Relaxed structures: TaC

The outermost plane of C on both faces of a (11-20) film of TaC was replaced by Si, P or Ge. The film has 14 atoms in its cell. They relaxed, at the in-plane lattice that an earlier step gave it.

A (11-20) film of TaC, about 11 Å thick, relaxed in PBEsol:
14
Lattice="2.8596 0 0 0 5.2356 0 0 0 22.0732" pbc="T T F"
Ta 0 2.45 6.63
C 1.43 1.006 6.741
Ta 0 0.027 8.016
C 1.43 3.502 7.961
C 1.43 0.872 9.537
Ta 0 2.609 9.516
Ta 0 0.001 11.037
C 1.43 3.499 11.037
C 1.43 0.872 12.537
Ta 0 2.609 12.558
Ta 0 0.027 14.057
C 1.43 3.502 14.113
C 1.43 1.006 15.332
Ta 0 2.45 15.443

A (11-20) film of TaC, about 11 Å thick, with Si for the outermost C, relaxed in PBEsol:
14
Lattice="2.8596 0 0 0 5.2356 0 0 0 21.8125" pbc="T T F"
Si 1.43 0.645 5.727
Ta 0 2.824 6.413
C 1.43 3.487 7.91
Ta 0 0.008 7.982
C 1.43 0.886 9.388
Ta 0 2.628 9.392
C 1.43 3.5 10.906
Ta 0 5.211 10.906
C 1.43 0.886 12.424
Ta 0 2.628 12.421
Ta 0 0.008 13.83
C 1.43 3.487 13.903
Ta 0 2.824 15.399
Si 1.43 0.645 16.086

A (11-20) film of TaC, about 11 Å thick, with P for the outermost C, relaxed in PBEsol:
14
Lattice="2.8596 0 0 0 5.2356 0 0 0 21.8125" pbc="T T F"
P 1.43 0.713 5.868
Ta 0 2.749 6.467
C 1.43 3.498 7.892
Ta 0 0.003 7.969
C 1.43 0.878 9.383
Ta 0 2.628 9.406
C 1.43 3.501 10.906
Ta 0 5.229 10.906
C 1.43 0.878 12.43
Ta 0 2.628 12.407
Ta 0 0.003 13.843
C 1.43 3.498 13.92
Ta 0 2.749 15.345
P 1.43 0.713 15.945

A (11-20) film of TaC, about 11 Å thick, with Ge for the outermost C, relaxed in PBEsol:
14
Lattice="2.8596 0 0 0 5.2356 0 0 0 21.8125" pbc="T T F"
Ge 1.43 0.584 5.597
Ta 0 2.809 6.425
C 1.43 3.508 7.906
Ta 0 0.023 7.987
C 1.43 0.898 9.385
Ta 0 2.641 9.393
C 1.43 3.516 10.906
Ta 0 5.227 10.906
C 1.43 0.898 12.428
Ta 0 2.641 12.42
Ta 0 0.023 13.826
C 1.43 3.508 13.906
Ta 0 2.809 15.387
Ge 1.43 0.584 16.216
